Computed properties of Ag3Cu3Al2 (Pmm2)

This crystal was built from Ag3Cu3Sn2 (Pmm2; itself made from Ag3Sn by substitution) by replacing Sn by Al.

Method
We optimised the atoms and lattice with plane-wave PBE in VASP, keeping the symmetry. For comparison we relaxed it with the machine-learned potential PET-OMat-S.

Computing times, on virtual CPUs of a shared server
Method | k-points | One run
PBE (VASP) | 8×6×7 | 3.6 min on 1 CPU
PET-OMat-S | n/a | under 1 s on 1 CPU
One run is the wall time to compute the 8-atom cell from scratch, at fixed geometry with those k-points, plus any analysis of its bands, orbitals and charges, which differs between methods.

The density of states is a broadened average over interpolated bands, and can be 20% or more from the value at the Fermi level itself.

Structure
data_Ag3Cu3Al2
_symmetry_space_group_name_H-M 'Pmm2'
_symmetry_Int_Tables_number 25
_cell_length_a 4.394
_cell_length_b 5.601
_cell_length_c 4.858
_cell_angle_alpha 90
_cell_angle_beta 90
_cell_angle_gamma 90
loop_
_atom_site_label
_atom_site_fract_x
_atom_site_fract_y
_atom_site_fract_z
Cu1 0 0.5 0.362
Cu2 0 0.2666 0.8274
Ag1 0.5 0 0.6661
Ag2 0.5 0.2551 0.1646
Al1 0 0 0.3197
Al2 0.5 0.5 0.6683

Properties
Property | Method and value
Formation energy (eV/atom) | PBE gives −0.059, PET-OMat-S gives −0.061
Volume per atom (Å³) | PBE gives 14.95, PET-OMat-S gives 14.85
Bulk modulus (GPa) | PET-OMat-S gives 109
Density of states at E_F (states/eV per atom) | PBE gives 0.32

It has no band gap in PBE.

Stability
At 0 K, PET-OMat-S finds it unstable, with imaginary vibration in a supercell of 64 atoms (down to 31i cm⁻¹).